Relaxed structures: Fe3Pd

In Fe3Pd, the spins of the Fe atoms were started parallel, alternating in sign from one plane of Fe to the next, or absent. The atoms, the lattice and the sizes of the moments relaxed in each state.

Fe3Pd (Pm-3m), spins ferromagnetic, relaxed in PBEsol (VASP):
{"group": "Pm-3m", "cell": {"a": 3.669}, "sites": [["Fe", "3c", 0, 0.5, 0.5], ["Pd", "1a", 0, 0, 0]]}

Fe3Pd (started in Pm-3m), spins alternating (111) planes, relaxed in PBEsol (VASP):
{"group": "R-3m", "cell": {"a": 5.1, "c": 6.301}, "sites": [["Fe", "9e", 0, 0.5, 0], ["Pd", "3a", 0, 0, 0]]}

Fe3Pd (Pm-3m), no spin, relaxed in PBEsol (VASP):
{"group": "Pm-3m", "cell": {"a": 3.536}, "sites": [["Fe", "3c", 0, 0.5, 0.5], ["Pd", "1a", 0, 0, 0]]}
